Crystal record: Ni4Cu2Ag2InSn3 (Imm2)

This crystal was derived from Ni2AuAgIn2 (Amm2; itself made from NiIn by substitution) by replacing Au by Cu, then replacing 75% of the In by Sn in an ordered pattern.

Structure relaxed by r2SCAN in the program VASP. Relaxed separately: PBEsol (VASP) and the machine-learned potential MACE-MPA-0.

Computing times, on virtual CPUs of a shared Intel Xeon server
Method | k-points | One run
r2SCAN (VASP) | 7×7×7 | 3.9 min on 16 CPUs
PBEsol (VASP) | 7×7×7 | 2.8 min on 6 CPUs
MACE-MPA-0 | n/a | under 1 s on 1 CPU
One run is the wall time to compute the 12-atom cell from scratch, at fixed geometry with those k-points, plus any analysis of its bands, orbitals and charges, which differs between methods.

The properties listed below are for a state with no moment on Ni. The density of states is a broadened average over interpolated bands, and can be 20% or more from the value at the Fermi level itself.

Property | Method and value
Formation energy (eV/atom) | r2SCAN gives 0.012, PBEsol gives −0.038, MACE-MPA-0 gives −0.024
Volume per atom (Å³) | r2SCAN gives 17.33, PBEsol gives 16.98, MACE-MPA-0 gives 17.88
Density of states within 0.4 eV of E_F (states/eV per atom) | r2SCAN gives 0.47, PBEsol gives 0.49

It has no band gap in r2SCAN.

At 0 K, MACE-MPA-0 finds a vibration that is very soft or unstable. Its r2SCAN energy of mixing from Ni2CuAgIn2 and Ni2CuAgSn2 in the Amm2 structure is −11 meV/atom.

data_Ni4Cu2Ag2InSn3
_symmetry_space_group_name_H-M 'Imm2'
_symmetry_Int_Tables_number 44
_cell_length_a 5.489
_cell_length_b 8.442
_cell_length_c 8.977
_cell_angle_alpha 90
_cell_angle_beta 90
_cell_angle_gamma 90
loop_
_atom_site_label
_atom_site_fract_x
_atom_site_fract_y
_atom_site_fract_z
Ni1 0.2469 0 0.2466
Ni2 0.2492 0 0.7506
Ag1 0 0 0.508
Ag2 0.5 0 0.0078
Sn1 0 0.2506 0.2727
Sn2 0 0 0.9892
In1 0.5 0 0.4886
Cu1 0 0.2507 0.7333